Monoclinic NiAgCu2 from first principles

The starting structure is that of Cu (Fm-3m), with 1/4 of the Cu replaced by Ag and 1/4 of the Cu replaced by Ni in one ordered arrangement.

PBE: plane-wave DFT (VASP), gave the structure
PET-OMat-S: machine-learned potential, relaxed for itself

Computing times, on virtual CPUs of a shared server
Method | k-points | One run
PBE (VASP) | 8×13×8 | 2.5 min on 1 CPU
r2SCAN (VASP) | 8×13×8 | 8.2 min on 2 CPUs
PET-OMat-S | n/a | under 1 s on 1 CPU
One run is the wall time to compute the 4-atom cell from scratch, at fixed geometry with those k-points, plus any analysis of its bands, orbitals and charges, which differs between methods.

The density of states is a broadened average over interpolated bands, and can be 20% or more from the value at the Fermi level itself. The properties listed below are for a state with no moment on Ni. The Fermi velocity is from interpolated bands, which at times puts it 10 to 20% too low.

Property | PBE | PET-OMat-S
Formation energy (eV/atom) | 0.139 | 0.142
Volume per atom (Å³) | 13.18 | 13.03
Bulk modulus (GPa) | n/a | 142
Density of states at E_F (states/eV per atom) | 0.54 | n/a
Mean Fermi velocity (10⁵ m/s) | 4.8 | n/a

It has no band gap in PBE, and the states at the Fermi level are mainly Ni d.

At 0 K, PET-OMat-S finds no imaginary vibration in a supercell of 64 atoms. In PBE it is unstable against its elements.

The crystal is monoclinic (P2/m). Its primitive cell in JSON:
{"lattice_angstrom": [[4.5476, 0.0, 0.0438], [0.0, 2.7009, 0.0], [-1.4747, 0.0, 4.2786]], "species": ["Ni", "Cu", "Cu", "Ag"], "fractional": [[0.0, 0.0, 0.0], [0.5, 0.0, 0.5], [0.0, 0.5, 0.5], [0.5, 0.5, 0.0]]}